CaCr2F10 (C2)

The starting structure is Materials Project mp-1385157.

VASP relaxed the atoms and the lattice in PBE+U, with PBE PAW potentials (F, Ca_pv, Cr_pv), a 520 eV cutoff, Gaussian smearing of 0.05 eV, U = 3.7 eV on Cr d and 5×5×3 k-points along the computed cell's own vectors. r2SCAN was run once at that geometry, with no U, from the same starting spins. Its potential for Cr has the 3p shell in the core. The spins are collinear and spin–orbit coupling is left out, so no moment has an orbital part. An atom's moment is the part within a sphere round it, so the atoms' moments needn't add up to the cell's. In a test, such moments on V to Ni lay typically 0.2 to 0.4 μB from measured ordered moments. In a test, a search of spin orders like the one below ended with antiparallel spins for three in four known antiferromagnets, and with parallel ones for seven in eight ferromagnets.

Computing times, on virtual CPUs of a shared server
Method | k-points | Work | Runs | Total CPU time
PBE+U (VASP) | 5×5×3 | 1 cell of 13 atoms, relaxed | 7 | 5.3 h
r2SCAN (VASP) | 5×5×3 | 1 cell of 13 atoms, fixed geometry | 1 | 68 min
A total includes any relaxation, mostly from another method's geometry, and further runs for band edges, spin states, other properties or references, whose cells and meshes can differ.

The PBE+U formation energy is against the pure elements, each relaxed by the same method but with no U on Cr. It includes the fitted corrections of Wang et al. (2021) that the Materials Project uses: −0.462 eV for each F and −1.999 eV for each Cr. In a test on known compounds, such values lay typically 0.05 eV per atom from measured enthalpies, and over 0.18 in one case of ten. It doesn't show whether the crystal is stable against other compounds.

The crystal is monoclinic (C2). Its 13-atom cell in JSON:
{"lattice_angstrom": [[4.5218, -3.2752, -0.0022], [4.5218, 3.2752, -0.0022], [-3.2372, 0.0, 6.8456]], "species": ["F", "F", "F", "F", "F", "F", "F", "F", "F", "F", "Ca", "Cr", "Cr"], "fractional": [[0.2342, 0.2019, 0.365], [0.7981, 0.7658, 0.635], [0.7519, 0.7976, 0.1325], [0.2024, 0.2481, 0.8675], [0.9365, 0.0635, 0.5], [0.0751, 0.9249, 0.0], [0.7173, 0.2659, 0.799], [0.7341, 0.2827, 0.201], [0.2957, 0.746, 0.7317], [0.254, 0.7043, 0.2683], [0.46, 0.54, 0.0], [0.9962, 0.9976, 0.7463], [0.0024, 0.0038, 0.2537]]}

Spin moments in μB, in the same order of atoms:
PBE+U: 0.03 −0.03 0.01 −0.01 0.00 0.00 0.00 0.00 −0.02 0.02 0.00 2.02 −2.02
r2SCAN: 0.02 −0.02 0.00 0.00 0.00 0.00 0.00 0.00 −0.01 0.01 0.00 1.96 −1.96

Property | Method and value
Net spin moment of the 13-atom cell | PBE+U gives 0.00 μB, r2SCAN gives 0.00 μB
Formation energy | PBE+U gives −3.036 eV/atom
Volume | PBE+U gives 15.59 Å³ per atom

In PBE+U the state given has antiparallel spins that cancel, and a gap at the computed k-points. Its spins started with sizes of 4 μB on Cr. The crystal was first relaxed from a start with parallel spins, and two other patterns of signs were then tried at that geometry. The lower lay 3 meV per atom of Cr below the first state, so it was relaxed in its turn and is the one given. The first had parallel spins, with a net moment of 4.00 μB for this cell. So small a difference leaves the true order open. The relaxation kept the symmetry of the atoms and their starting spins. Any distortions of under 0.02 Å were then averaged out.